Relaxed structures: Sn2OH2

In Sn2OH2, every O atom was replaced by S or Se. Each began in the structure of Sn2OH2, and the atoms and the lattice relaxed within its symmetry.

Sn2SH2 (C2/m), relaxed in rev-vdW-DF2 (VASP):
{"group": "C2/m", "cell": {"a": 9.114, "b": 7.482, "c": 5.547, "beta": 93.45}, "sites": [["H", "8j", 0.1146, 0.3246, 0.8491], ["S", "4i", 0.1948, 0.5, 0.3849], ["Sn", "4h", 0, 0.2551, 0.5], ["Sn", "4i", 0.2369, 0, 0.1051]]}
